Relaxed structures: HfVS4

In HfVS4 at 5 GPa, every V atom was replaced by Si or Zr. Each began in the structure of HfVS4, and the atoms and the lattice relaxed at 5 GPa within its symmetry.

HfSiS4 (I-4m2), at 5 GPa, relaxed in PBEsol (Quantum ESPRESSO):
{"group": "I-4m2", "cell": {"a": 4.603, "c": 11.759}, "sites": [["Hf", "2a", 0, 0, 0], ["S", "4e", 0, 0, 0.2124], ["S", "4f", 0, 0.5, 0.5638], ["Si", "2d", 0, 0.5, 0.75]]}
